Crystal record: Sn6SiC3 (R3m)

This crystal was derived from Ge6SiC3 (R3m; itself made from Ge by substitution) by replacing Ge by Sn.

rev-vdW-DF2: plane-wave DFT (VASP), gave the structure

Computing times, on virtual CPUs of a shared server
Method | k-points | One run
rev-vdW-DF2 (VASP) | 10×10×10 | 3.5 min on 16 CPUs
LAK (VASP) | 10×10×10 | 29 min on 6 CPUs
One run is the wall time to compute the 10-atom cell from scratch, at fixed geometry with those k-points, plus any analysis of its bands, orbitals and charges, which differs between methods.

A machine-learned potential finds that this structure, once disturbed, distorts and gains at least 15 meV per atom. The density of states is a broadened average over interpolated bands, and can be 20% or more from the value at the Fermi level itself. The formation energy's elemental references include diamond-cubic C.

The crystal is trigonal (R3m). Its primitive cell in POSCAR format:
Sn6SiC3
1.0
3.3585 0 0
-1.6792 -2.9085 0
0 1.939 -21.1894
C Si Sn
3 1 6
Direct
0.9999 0.9999 0.9998
0.1865 0.373 0.5594
0.8152 0.6305 0.4457
0.8445 0.689 0.5335
0.6527 0.3054 0.9581
0.6058 0.2116 0.8174
0.222 0.4441 0.6661
0.4677 0.9354 0.4031
0.4215 0.843 0.2645
0.0341 0.0682 0.1023

In rev-vdW-DF2 it is unstable against its elements.

Property | rev-vdW-DF2
Formation energy (eV/atom) | 0.422
Volume per atom (Å³) | 20.70
Density of states at E_F (states/eV per atom) | 0.40

It has no band gap in rev-vdW-DF2, and the states at the Fermi level are mainly Sn p and C p. Local-orbital vdW-DF2 in the program SIESTA disagrees on the volume per atom, giving 24.47 Å³.